Orthorhombic Li2FeSiO4 from first principles

The starting structure is Crystallography Open Database 7021867.

Method
VASP relaxed the atoms and the lattice in PBE+U, with PBE PAW potentials (Li_sv, O, Si, Fe_pv), a 520 eV cutoff, Gaussian smearing of 0.05 eV, U = 5.3 eV on Fe d and 4×4×5 k-points along the computed cell's own vectors. r2SCAN was run once at that geometry, with no U, from the same starting spins. The spins are collinear and spin–orbit coupling is left out, so no moment has an orbital part. An atom's moment is the part within a sphere round it, so the atoms' moments needn't add up to the cell's. In a test, such moments on V to Ni lay typically 0.2 to 0.4 μB from measured ordered moments. In a test, a search of spin orders like the one below ended with antiparallel spins for three in four known antiferromagnets, and with parallel ones for seven in eight ferromagnets.

Computing times, on virtual CPUs of a shared Intel Xeon server
Method | k-points | Work | Runs | Total CPU time
PBE+U (VASP) | 4×4×5 | 1 cell of 16 atoms, relaxed | 3 | 17 min
r2SCAN (VASP) | 4×4×5 | 1 cell of 16 atoms, fixed geometry | 1 | 14 min
A total includes any relaxation, mostly from another method's geometry, and further runs for band edges, spin states, other properties or references, whose cells and meshes can differ.

The PBE+U formation energy is against the pure elements, each relaxed by the same method but with no U on Fe. It includes the fitted corrections of Wang et al. (2021) that the Materials Project uses: −0.687 eV for each O and −2.256 eV for each Fe. In a test on known compounds, such values lay typically 0.05 eV per atom from measured enthalpies, and over 0.18 in one case of ten. It doesn't show whether the crystal is stable against other compounds.

Results
Property | Method and value
Net spin moment of the 16-atom cell | PBE+U gives 8.00 μB, r2SCAN gives 8.00 μB
Formation energy | PBE+U gives −2.577 eV/atom
Volume | PBE+U gives 10.67 Å³ per atom

In PBE+U the state given has parallel spins, and a gap at the computed k-points. Its spins started with sizes of 5 μB on Fe. The crystal was first relaxed from a start with parallel spins, and one other pattern of signs was then tried at that geometry. The first state is the one given. The other had antiparallel spins that cancel, and lay within 1 meV per atom of Fe of it, above or below. So small a difference leaves the true order open. The relaxation kept the symmetry of the atoms and their starting spins. Any distortions of under 0.02 Å were then averaged out.

Structure
The crystal is orthorhombic, Pmn21 (No. 31), with a = 6.335 Å, b = 5.387 Å, c = 5.003 Å. These and the sites are of the conventional cell, and the computed one has 16 atoms.

Element | Site | Position | Spin moment in PBE+U (μB) | Spin moment in r2SCAN (μB)
Li | 4b | 0.2499, 0.3315, 0.0042 | 0.00 | 0.00
O | 4b | 0.2860, 0.3151, 0.4015 | 0.03 | 0.06
O | 2a | 0, 0.1237, 0.9150 | 0.03 | 0.05
O | 2a | 0, 0.8188, 0.3422 | 0.03 | 0.06
Si | 2a | 0, 0.8290, 0.0124 | 0.00 | 0.00
Fe | 2a | 0, 0.1726, 0.4996 | 3.72 | 3.59

Experiment
The measured lattice constant a is 6.2776 Å (Yabuuchi et al., 2011), while PBE+U gives 6.335 Å. The measured lattice constant b is 5.3514 Å (Yabuuchi et al., 2011), while PBE+U gives 5.387 Å. The measured lattice constant c is 4.9721 Å (Yabuuchi et al., 2011), while PBE+U gives 5.003 Å.